Relaxed structures: Sn

Films of Sn with (0001) faces were cut to different thicknesses. Hydrogen caps every broken bond. The in-plane lattice was held at the bulk's, and all atoms relaxed.

The (0001) surface of Sn (P63/mmc), 3.8 Å film, hydrogen-capped, relaxed in PBEsol (VASP):
4
Lattice="4.618 0 0 -2.309 3.9993 0 0 0 17.4401" pbc="T T F"
H 0 2.666 6.576
Sn 0 2.666 8.302
Sn 0 0 9.138
H 0 0 10.864

The (0001) surface of Sn (P63/mmc), 7.5 Å film, hydrogen-capped, relaxed in PBEsol (VASP):
6
Lattice="4.618 0 0 -2.309 3.9993 0 0 0 21.202" pbc="T T F"
H 0 2.666 6.573
Sn 0 2.666 8.306
Sn 0 0 9.199
Sn 0 0 12.003
Sn 2.309 1.333 12.896
H 2.309 1.333 14.629

The (0001) surface of Sn (P63/mmc), 7.5 Å film, hydrogen-capped, relaxed in r2SCAN (VASP):
6
Lattice="4.6345 0 0 -2.3172 4.0136 0 0 0 21.202" pbc="T T F"
H 0 2.676 6.564
Sn 0 2.676 8.296
Sn 0 0 9.192
Sn 0 0 12.01
Sn 2.317 1.338 12.906
H 2.317 1.338 14.638

The (0001) surface of Sn (P63/mmc), 7.5 Å film, hydrogen-capped, relaxed in PBE (CP2K):
6
Lattice="4.7168 0 0 -2.3584 4.0848 0 0 0 21.202" pbc="T T F"
H 0 2.723 6.525
Sn 0 2.723 8.266
Sn 0 0 9.172
Sn 0 0 12.03
Sn 2.358 1.362 12.936
H 2.358 1.362 14.677

The (0001) surface of Sn (P63/mmc), 15.1 Å film, hydrogen-capped, relaxed in PBEsol (VASP):
10
Lattice="4.618 0 0 -2.309 3.9993 0 0 0 28.749" pbc="T T F"
H 0 2.666 6.567
Sn 0 2.666 8.302
Sn 0 0 9.197
Sn 0 0 12.011
Sn 2.309 1.333 12.955
Sn 2.309 1.333 15.794
Sn 0 0 16.738
Sn 0 0 19.552
Sn 0 2.666 20.447
H 0 2.666 22.182

The (0001) surface of Sn (P63/mmc), 15.1 Å film, hydrogen-capped, relaxed in PBE (CP2K):
10
Lattice="4.7168 0 0 -2.3584 4.0848 0 0 0 28.749" pbc="T T F"
H 0 2.723 6.437
Sn 0 2.723 8.181
Sn 0 0 9.089
Sn 0 0 11.958
Sn 2.358 1.362 12.925
Sn 2.358 1.362 15.824
Sn 0 0 16.791
Sn 0 0 19.66
Sn 0 2.723 20.568
H 0 2.723 22.312

The (0001) surface of Sn (P63/mmc), 22.6 Å film, hydrogen-capped, relaxed in PBEsol (VASP):
14
Lattice="4.618 0 0 -2.309 3.9993 0 0 0 36.296" pbc="T T F"
H 0 2.666 6.563
Sn 0 2.666 8.298
Sn 0 0 9.194
Sn 0 0 12.007
Sn 2.309 1.333 12.95
Sn 2.309 1.333 15.792
Sn 0 0 16.737
Sn 0 0 19.559
Sn 0 2.666 20.504
Sn 0 2.666 23.346
Sn 0 0 24.289
Sn 0 0 27.102
Sn 2.309 1.333 27.998
H 2.309 1.333 29.733

The (0001) surface of Sn (P63/mmc), 22.6 Å film, hydrogen-capped, relaxed in r2SCAN (VASP):
14
Lattice="4.6345 0 0 -2.3172 4.0136 0 0 0 36.296" pbc="T T F"
H 0 2.676 6.515
Sn 0 2.676 8.249
Sn 0 0 9.147
Sn 0 0 11.973
Sn 2.317 1.338 12.924
Sn 2.317 1.338 15.78
Sn 0 0 16.731
Sn 0 0 19.565
Sn 0 2.676 20.516
Sn 0 2.676 23.372
Sn 0 0 24.323
Sn 0 0 27.149
Sn 2.317 1.338 28.047
H 2.317 1.338 29.781

The (0001) surface of Sn (P63/mmc), 22.6 Å film, hydrogen-capped, relaxed in PBE (CP2K):
14
Lattice="4.7168 0 0 -2.3584 4.0848 0 0 0 36.296" pbc="T T F"
H 0 2.723 6.353
Sn 0 2.723 8.096
Sn 0 0 9.004
Sn 0 0 11.874
Sn 2.358 1.362 12.838
Sn 2.358 1.362 15.742
Sn 0 0 16.708
Sn 0 0 19.588
Sn 0 2.723 20.554
Sn 0 2.723 23.458
Sn 0 0 24.422
Sn 0 0 27.292
Sn 2.358 1.362 28.2
H 2.358 1.362 29.943
